Relaxed structures: TiPt8

A uniaxial stress strained TiPt8 along [001]. Positive strain is tensile. The atoms and the rest of the lattice relaxed, so that the only stress is the imposed one.

TiPt8 (I4/mmm), -1% uniaxial strain along [001], relaxed in r2SCAN (VASP):
{"group": "I4/mmm", "cell": {"a": 8.394, "c": 3.876}, "sites": [["Pt", "8h", 0.1617, 0.1617, 0.5], ["Pt", "8i", 0, 0.3294, 0], ["Ti", "2a", 0, 0, 0]]}

TiPt8 (I4/mmm), -1% uniaxial strain along [001], relaxed in PBEsol (VASP):
{"group": "I4/mmm", "cell": {"a": 8.33, "c": 3.853}, "sites": [["Pt", "8h", 0.162, 0.162, 0.5], ["Pt", "8i", 0, 0.3296, 0], ["Ti", "2a", 0, 0, 0]]}

TiPt8 (I4/mmm), -0.5% uniaxial strain along [001], relaxed in r2SCAN (VASP):
{"group": "I4/mmm", "cell": {"a": 8.376, "c": 3.896}, "sites": [["Pt", "8h", 0.1618, 0.1618, 0.5], ["Pt", "8i", 0, 0.3292, 0], ["Ti", "2a", 0, 0, 0]]}

TiPt8 (I4/mmm), -0.5% uniaxial strain along [001], relaxed in PBEsol (VASP):
{"group": "I4/mmm", "cell": {"a": 8.313, "c": 3.873}, "sites": [["Pt", "8h", 0.1621, 0.1621, 0.5], ["Pt", "8i", 0, 0.3294, 0], ["Ti", "2a", 0, 0, 0]]}

TiPt8 (I4/mmm), +0.5% uniaxial strain along [001], relaxed in r2SCAN (VASP):
{"group": "I4/mmm", "cell": {"a": 8.343, "c": 3.935}, "sites": [["Pt", "8h", 0.162, 0.162, 0.5], ["Pt", "8i", 0, 0.3289, 0], ["Ti", "2a", 0, 0, 0]]}

TiPt8 (I4/mmm), +0.5% uniaxial strain along [001], relaxed in PBEsol (VASP):
{"group": "I4/mmm", "cell": {"a": 8.28, "c": 3.912}, "sites": [["Pt", "8h", 0.1623, 0.1623, 0.5], ["Pt", "8i", 0, 0.3291, 0], ["Ti", "2a", 0, 0, 0]]}

TiPt8 (I4/mmm), +1% uniaxial strain along [001], relaxed in r2SCAN (VASP):
{"group": "I4/mmm", "cell": {"a": 8.327, "c": 3.954}, "sites": [["Pt", "8h", 0.1621, 0.1621, 0.5], ["Pt", "8i", 0, 0.3287, 0], ["Ti", "2a", 0, 0, 0]]}

TiPt8 (I4/mmm), +1% uniaxial strain along [001], relaxed in PBEsol (VASP):
{"group": "I4/mmm", "cell": {"a": 8.265, "c": 3.931}, "sites": [["Pt", "8h", 0.1624, 0.1624, 0.5], ["Pt", "8i", 0, 0.3289, 0], ["Ti", "2a", 0, 0, 0]]}

TiPt8 (I4/mmm), +1% uniaxial strain along [001], other dimensions held, relaxed in r2SCAN (VASP):
{"group": "I4/mmm", "cell": {"a": 8.359, "c": 3.954}, "sites": [["Pt", "8h", 0.162, 0.162, 0.5], ["Pt", "8i", 0, 0.3287, 0], ["Ti", "2a", 0, 0, 0]]}

TiPt8 (I4/mmm), +1% uniaxial strain along [001], other dimensions held, relaxed in PBEsol (VASP):
{"group": "I4/mmm", "cell": {"a": 8.296, "c": 3.931}, "sites": [["Pt", "8h", 0.1623, 0.1623, 0.5], ["Pt", "8i", 0, 0.329, 0], ["Ti", "2a", 0, 0, 0]]}
